Relaxed structures: AuCu2

Films of AuCu2 with (110) faces were cut to different thicknesses. Each has the bulk's composition, and bare surfaces. The in-plane lattice was held at the bulk's, and all atoms relaxed.

AuCu2 (I4/mmm), relaxed in r2SCAN:
{"group": "I4/mmm", "cell": {"a": 3.084, "c": 8.54}, "sites": [["Au", "2a", 0, 0, 0], ["Cu", "4e", 0, 0, 0.3219]]}

The (110) surface of AuCu2 (I4/mmm), 4.3 Å film, relaxed in r2SCAN:
6
Lattice="4.3609 0 0 -2.1804 4.2702 0 0 0 15.1548" pbc="T T F"
Au 2.18 0 6.414
Cu 0 1.501 6.544
Cu 2.18 2.769 6.544
Cu 2.18 1.501 8.611
Cu 0 2.769 8.611
Au 0 0 8.74

The (110) surface of AuCu2 (I4/mmm), 4.3 Å film, relaxed in PBEsol:
6
Lattice="4.3184 0 0 -2.1592 4.2707 0 0 0 15.1548" pbc="T T F"
Au 2.159 0 6.452
Cu 0 1.505 6.54
Cu 2.159 2.766 6.54
Cu 2.159 1.505 8.615
Cu 0 2.766 8.615
Au 0 0 8.703

The (110) surface of AuCu2 (I4/mmm), 6.5 Å film, relaxed in r2SCAN:
9
Lattice="4.3609 0 0 -2.1804 4.2702 0 0 0 17.3097" pbc="T T F"
Au 2.18 0 6.45
Cu 0 1.525 6.515
Cu 2.18 2.746 6.515
Au 0 0 8.655
Cu 2.18 1.512 8.655
Cu 0 2.759 8.655
Cu 0 1.525 10.794
Cu 2.18 2.746 10.794
Au 2.18 0 10.859

The (110) surface of AuCu2 (I4/mmm), 6.5 Å film, relaxed in PBEsol:
9
Lattice="4.3184 0 0 -2.1592 4.2707 0 0 0 17.3097" pbc="T T F"
Au 2.159 0 6.493
Cu 0 1.52 6.529
Cu 2.159 2.751 6.529
Au 0 0 8.655
Cu 2.159 1.515 8.655
Cu 0 2.755 8.655
Au 2.159 0 10.817
Cu 0 1.52 10.781
Cu 2.159 2.751 10.781

The (110) surface of AuCu2 (I4/mmm), 8.6 Å film, relaxed in r2SCAN:
12
Lattice="4.3609 0 0 -2.1804 4.2702 0 0 0 19.4645" pbc="T T F"
Au 2.18 0 6.445
Cu 0 1.514 6.505
Cu 2.18 2.757 6.505
Cu 2.18 1.524 8.635
Cu 0 2.747 8.635
Au 0 0 8.672
Au 2.18 0 10.792
Cu 0 1.524 10.829
Cu 2.18 2.747 10.829
Au 0 0 13.019
Cu 2.18 1.514 12.959
Cu 0 2.757 12.959

The (110) surface of AuCu2 (I4/mmm), 8.6 Å film, relaxed in PBEsol:
12
Lattice="4.3184 0 0 -2.1592 4.2707 0 0 0 19.4645" pbc="T T F"
Au 2.159 0 6.491
Cu 0 1.513 6.526
Cu 2.159 2.757 6.526
Cu 2.159 1.523 8.647
Cu 0 2.748 8.647
Au 0 0 8.677
Au 2.159 0 10.787
Cu 0 1.523 10.818
Cu 2.159 2.748 10.818
Cu 2.159 1.513 12.939
Cu 0 2.757 12.939
Au 0 0 12.974

The (110) surface of AuCu2 (I4/mmm), 10.8 Å film, relaxed in r2SCAN:
15
Lattice="4.3609 0 0 -2.1804 4.2702 0 0 0 21.6194" pbc="T T F"
Au 2.18 0 6.428
Cu 0 1.511 6.495
Cu 2.18 2.759 6.495
Cu 2.18 1.512 8.622
Cu 0 2.758 8.622
Au 0 0 8.66
Au 2.18 0 10.81
Cu 0 1.535 10.81
Cu 2.18 2.735 10.81
Au 0 0 12.959
Cu 2.18 1.512 12.997
Cu 0 2.758 12.997
Cu 0 1.511 15.125
Cu 2.18 2.759 15.125
Au 2.18 0 15.191

The (110) surface of AuCu2 (I4/mmm), 10.8 Å film, relaxed in PBEsol:
15
Lattice="4.3184 0 0 -2.1592 4.2707 0 0 0 21.6194" pbc="T T F"
Au 2.159 0 6.486
Cu 0 1.509 6.526
Cu 2.159 2.761 6.526
Cu 2.159 1.514 8.644
Cu 0 2.757 8.644
Au 0 0 8.676
Au 2.159 0 10.81
Cu 0 1.53 10.81
Cu 2.159 2.74 10.81
Au 0 0 12.944
Cu 2.159 1.514 12.975
Cu 0 2.757 12.975
Au 2.159 0 15.133
Cu 0 1.509 15.093
Cu 2.159 2.761 15.093
